Relaxed structures: W3MoO12

In W3MoO12, one O atom in 24 (site 6 of 6) was replaced by N or F. All runs used one cell of 32 atoms, in which the atoms and the lattice relaxed.

N substituting for O (site 6 of 6) in W3MoO12 (P4), 1 in 24, spin-polarized, relaxed in PBEsol (GPAW):
{"group": "I4", "cell": {"a": 7.401, "c": 15.865}, "sites": [["Mo", "4b", 0, 0.5, 0.3566], ["N", "2a", 0, 0, 0.0055], ["O", "2a", 0, 0, 0.2538], ["O", "2a", 0, 0, 0.5017], ["O", "2a", 0, 0, 0.751], ["O", "4b", 0, 0.5, 0.2481], ["O", "4b", 0, 0.5, 0.4977], ["O", "8c", 0.0417, 0.2511, 0.3745], ["O", "8c", 0.0423, 0.2515, 0.8752], ["O", "8c", 0.0439, 0.7497, 0.6246], ["O", "8c", 0.0443, 0.7494, 0.1261], ["W", "2a", 0, 0, 0.1423], ["W", "2a", 0, 0, 0.3913], ["W", "2a", 0, 0, 0.6412], ["W", "2a", 0, 0, 0.8924], ["W", "4b", 0, 0.5, 0.107]]}

F substituting for O (site 6 of 6) in W3MoO12 (P4), 1 in 24, relaxed in PBEsol (GPAW):
{"group": "I4", "cell": {"a": 7.523, "c": 15.638}, "sites": [["F", "2a", 0, 0, 0.0003], ["Mo", "4b", 0, 0.5, 0.3609], ["O", "2a", 0, 0, 0.2541], ["O", "2a", 0, 0, 0.5045], ["O", "2a", 0, 0, 0.7528], ["O", "4b", 0, 0.5, 0.2499], ["O", "4b", 0, 0.5, 0.4985], ["O", "8c", 0.0097, 0.2501, 0.3761], ["O", "8c", 0.01, 0.2495, 0.8755], ["O", "8c", 0.0121, 0.7508, 0.1254], ["O", "8c", 0.0125, 0.7503, 0.6261], ["W", "2a", 0, 0, 0.1423], ["W", "2a", 0, 0, 0.3898], ["W", "2a", 0, 0, 0.6326], ["W", "2a", 0, 0, 0.8721], ["W", "4b", 0, 0.5, 0.1104]]}
